Relaxed structures: ZnSc2PbO6

In ZnSc2PbO6, every Zn atom was replaced by Mg, Cu or Cd. Each began in the structure of ZnSc2PbO6, and the atoms and the lattice relaxed within its symmetry.

CdSc2PbO6 (P-6m2), held on the lattice of ZnSc2PbO6, relaxed in PBE:
{"group": "P-6m2", "cell": {"a": 3.619, "c": 11.43}, "sites": [["Cd", "1f", "2/3", "1/3", 0.5], ["O", "1a", 0, 0, 0], ["O", "1b", 0, 0, 0.5], ["O", "2h", "1/3", "2/3", 0.1782], ["O", "2i", "2/3", "1/3", 0.3075], ["Pb", "1c", "1/3", "2/3", 0], ["Sc", "2g", 0, 0, 0.2733]]}
